Relaxed structures: Cr4RhPt

In Cr4RhPt, every Cr atom was replaced by V, Mn or Mo. Each began in the structure of Cr4RhPt, and the atoms and the lattice relaxed within its symmetry.

V4RhPt (F-43m), relaxed in PBEsol (VASP):
{"group": "F-43m", "cell": {"a": 6.796}, "sites": [["Pt", "4c", 0.25, 0.25, 0.25], ["Rh", "4a", 0, 0, 0], ["V", "16e", 0.1254, 0.1254, 0.6254]]}

V4RhPt (F-43m), relaxed in TM (VASP):
{"group": "F-43m", "cell": {"a": 6.841}, "sites": [["Pt", "4c", 0.25, 0.25, 0.25], ["Rh", "4a", 0, 0, 0], ["V", "16e", 0.1252, 0.1252, 0.6252]]}

Mn4RhPt (F-43m), spin-polarized, not the ground state, relaxed in PBEsol (VASP):
{"group": "F-43m", "cell": {"a": 6.564}, "sites": [["Mn", "16e", 0.1253, 0.1253, 0.6253], ["Pt", "4c", 0.25, 0.25, 0.25], ["Rh", "4a", 0, 0, 0]]}

Mn4RhPt (F-43m), spin-polarized, not the ground state, relaxed in TM (VASP):
{"group": "F-43m", "cell": {"a": 6.628}, "sites": [["Mn", "16e", 0.1248, 0.1248, 0.6248], ["Pt", "4c", 0.25, 0.25, 0.25], ["Rh", "4a", 0, 0, 0]]}

Mo4RhPt (F-43m), relaxed in PBEsol (VASP):
{"group": "F-43m", "cell": {"a": 7.183}, "sites": [["Mo", "16e", 0.125, 0.125, 0.625], ["Pt", "4c", 0.25, 0.25, 0.25], ["Rh", "4a", 0, 0, 0]]}

Mo4RhPt (F-43m), relaxed in LDA (Quantum ESPRESSO):
{"group": "F-43m", "cell": {"a": 7.128}, "sites": [["Mo", "16e", 0.125, 0.125, 0.625], ["Pt", "4c", 0.25, 0.25, 0.25], ["Rh", "4a", 0, 0, 0]]}

Mo4RhPt (F-43m), relaxed in TM (VASP):
{"group": "F-43m", "cell": {"a": 7.214}, "sites": [["Mo", "16e", 0.125, 0.125, 0.625], ["Pt", "4c", 0.25, 0.25, 0.25], ["Rh", "4a", 0, 0, 0]]}

Mo4RhPt (F-43m), held on the lattice of Cr4RhPt, relaxed in r2SCAN (VASP):
{"group": "F-43m", "cell": {"a": 6.656}, "sites": [["Mo", "16e", 0.1251, 0.1251, 0.6251], ["Pt", "4c", 0.25, 0.25, 0.25], ["Rh", "4a", 0, 0, 0]]}

Mo4RhPt (F-43m), held on the lattice of Cr4RhPt, relaxed in PBEsol (VASP):
{"group": "F-43m", "cell": {"a": 6.628}, "sites": [["Mo", "16e", 0.1251, 0.1251, 0.6251], ["Pt", "4c", 0.25, 0.25, 0.25], ["Rh", "4a", 0, 0, 0]]}

Mo4RhPt (F-43m), held on the lattice of Cr4RhPt, relaxed in TM (VASP):
{"group": "F-43m", "cell": {"a": 6.64}, "sites": [["Mo", "16e", 0.1251, 0.1251, 0.6251], ["Pt", "4c", 0.25, 0.25, 0.25], ["Rh", "4a", 0, 0, 0]]}
